Crystal record: Cr4RhPt (F-43m)

The starting structure is a calculated one from the Alexandria database (agm003199674).

How was it computed?
Structure relaxed by r2SCAN in the program VASP. Also run on that structure: the hybrid HSE06 (VASP) and PBEsol+SOC (VASP). Relaxed separately: PBEsol (VASP).

Computing times, on virtual CPUs of a shared Intel Xeon server
Method | k-points | One run
r2SCAN (VASP) | 9×9×9 | not given
r2SCAN (GPAW) | 9×9×9 | 6.1 min on 8 CPUs
PBEsol (VASP) | 9×9×9 | not given
PBEsol+SOC (VASP) | 9×9×9 | not given
SCAN (VASP) | 9×9×9 | not given
TM (VASP) | 9×9×9 | not given
HSE06 (VASP) | 8×8×8 | not given
One run is the wall time to compute the 6-atom cell from scratch, at fixed geometry with those k-points, plus any analysis of its bands, orbitals and charges, which differs between methods. HSE06 (VASP) takes its exact exchange from every second k-point along each axis.

The properties listed below are for a state with no moment on Cr. HSE06 tends to make a metal's bands too wide and its moments too large, so a GGA is often nearer to measurement. The density of states is a broadened average over interpolated bands, and can be 20% or more from the value at the Fermi level itself.

Where are the atoms?
The crystal is cubic, F-43m (No. 216), with a = 6.656 Å. Its sites are Cr 16e (0.128, 0.128, 0.628); Rh 4a (0, 0, 0); Pt 4c (1/4, 1/4, 1/4).

What is known of its stability?
At 0 K, the machine-learned potential PET-OMat-S finds no imaginary vibration in a supercell of 48 atoms.

What does the calculation predict?
Volume per atom (Å³): r2SCAN gives 12.28, PBEsol gives 12.13
Density of states at E_F (states/eV per atom): r2SCAN gives 0.83, HSE06 gives 0.56, PBEsol gives 0.98, PBEsol+SOC gives 0.90

It has no band gap in r2SCAN, and the states at the Fermi level are mainly Cr d. It has none in HSE06 either.